Relaxed structures: BaPo

In BaPo, a fraction x of the Ba atoms was replaced by Sr. Every composition used one cell of 8 atoms with 4 of these sites, and the atoms and the lattice relaxed.

BaPo (Fm-3m), relaxed in PBEsol (VASP):
{"group": "Fm-3m", "cell": {"a": 7.076}, "sites": [["Ba", "4a", 0, 0, 0], ["Po", "4b", 0, 0, 0.5]]}

BaPo (Fm-3m), relaxed in MS2 (VASP):
{"group": "Fm-3m", "cell": {"a": 7.143}, "sites": [["Ba", "4a", 0, 0, 0], ["Po", "4b", 0, 0, 0.5]]}

BaPo (Fm-3m), relaxed in PBEsol+D3 (SIESTA):
{"group": "Fm-3m", "cell": {"a": 7.007}, "sites": [["Ba", "4a", 0, 0, 0], ["Po", "4b", 0, 0, 0.5]]}

Ba3SrPo4 (Pm-3m), relaxed in PBEsol (VASP):
{"group": "Pm-3m", "cell": {"a": 7.007}, "sites": [["Ba", "3c", 0, 0.5, 0.5], ["Po", "1b", 0.5, 0.5, 0.5], ["Po", "3d", 0, 0, 0.5], ["Sr", "1a", 0, 0, 0]]}

Ba3SrPo4 (Pm-3m), relaxed in r2SCAN (VASP):
{"group": "Pm-3m", "cell": {"a": 7.123}, "sites": [["Ba", "3c", 0, 0.5, 0.5], ["Po", "1b", 0.5, 0.5, 0.5], ["Po", "3d", 0, 0, 0.5], ["Sr", "1a", 0, 0, 0]]}

Ba3SrPo4 (Pm-3m), relaxed in PBEsol+D3 (SIESTA):
{"group": "Pm-3m", "cell": {"a": 6.939}, "sites": [["Ba", "3c", 0, 0.5, 0.5], ["Po", "1b", 0.5, 0.5, 0.5], ["Po", "3d", 0, 0, 0.5], ["Sr", "1a", 0, 0, 0]]}

BaSrPo2 (P4/mmm), relaxed in HSE06 (VASP):
{"group": "P4/mmm", "cell": {"a": 4.968, "c": 7.025}, "sites": [["Ba", "1d", 0.5, 0.5, 0.5], ["Po", "1b", 0, 0, 0.5], ["Po", "1c", 0.5, 0.5, 0], ["Sr", "1a", 0, 0, 0]]}

BaSrPo2 (P4/mmm), relaxed in PBEsol (VASP):
{"group": "P4/mmm", "cell": {"a": 4.902, "c": 6.933}, "sites": [["Ba", "1d", 0.5, 0.5, 0.5], ["Po", "1b", 0, 0, 0.5], ["Po", "1c", 0.5, 0.5, 0], ["Sr", "1a", 0, 0, 0]]}

BaSrPo2 (P4/mmm), relaxed in r2SCAN (VASP):
{"group": "P4/mmm", "cell": {"a": 4.979, "c": 7.042}, "sites": [["Ba", "1d", 0.5, 0.5, 0.5], ["Po", "1b", 0, 0, 0.5], ["Po", "1c", 0.5, 0.5, 0], ["Sr", "1a", 0, 0, 0]]}

BaSrPo2 (P4/mmm), relaxed in MS2 (VASP):
{"group": "P4/mmm", "cell": {"a": 4.947, "c": 6.998}, "sites": [["Ba", "1d", 0.5, 0.5, 0.5], ["Po", "1b", 0, 0, 0.5], ["Po", "1c", 0.5, 0.5, 0], ["Sr", "1a", 0, 0, 0]]}

BaSrPo2 (P4/mmm), relaxed in PBEsol+D3 (SIESTA):
{"group": "P4/mmm", "cell": {"a": 4.856, "c": 6.869}, "sites": [["Ba", "1d", 0.5, 0.5, 0.5], ["Po", "1b", 0, 0, 0.5], ["Po", "1c", 0.5, 0.5, 0], ["Sr", "1a", 0, 0, 0]]}

BaSr3Po4 (Pm-3m), relaxed in PBEsol (VASP):
{"group": "Pm-3m", "cell": {"a": 6.851}, "sites": [["Ba", "1b", 0.5, 0.5, 0.5], ["Po", "1a", 0, 0, 0], ["Po", "3c", 0, 0.5, 0.5], ["Sr", "3d", 0, 0, 0.5]]}

BaSr3Po4 (Pm-3m), relaxed in r2SCAN (VASP):
{"group": "Pm-3m", "cell": {"a": 6.954}, "sites": [["Ba", "1b", 0.5, 0.5, 0.5], ["Po", "1a", 0, 0, 0], ["Po", "3c", 0, 0.5, 0.5], ["Sr", "3d", 0, 0, 0.5]]}

BaSr3Po4 (Pm-3m), relaxed in PBEsol+D3 (SIESTA):
{"group": "Pm-3m", "cell": {"a": 6.787}, "sites": [["Ba", "1b", 0.5, 0.5, 0.5], ["Po", "1a", 0, 0, 0], ["Po", "3c", 0, 0.5, 0.5], ["Sr", "3d", 0, 0, 0.5]]}

SrPo (Fm-3m), relaxed in HSE06 (VASP):
{"group": "Fm-3m", "cell": {"a": 6.847}, "sites": [["Po", "4b", 0, 0, 0.5], ["Sr", "4a", 0, 0, 0]]}

SrPo (Fm-3m), relaxed in PBEsol (VASP):
{"group": "Fm-3m", "cell": {"a": 6.761}, "sites": [["Po", "4b", 0, 0, 0.5], ["Sr", "4a", 0, 0, 0]]}

SrPo (Fm-3m), relaxed in MS2 (VASP):
{"group": "Fm-3m", "cell": {"a": 6.827}, "sites": [["Po", "4b", 0, 0, 0.5], ["Sr", "4a", 0, 0, 0]]}

SrPo (Fm-3m), relaxed in PBEsol+D3 (SIESTA):
{"group": "Fm-3m", "cell": {"a": 6.7}, "sites": [["Po", "4b", 0, 0, 0.5], ["Sr", "4a", 0, 0, 0]]}
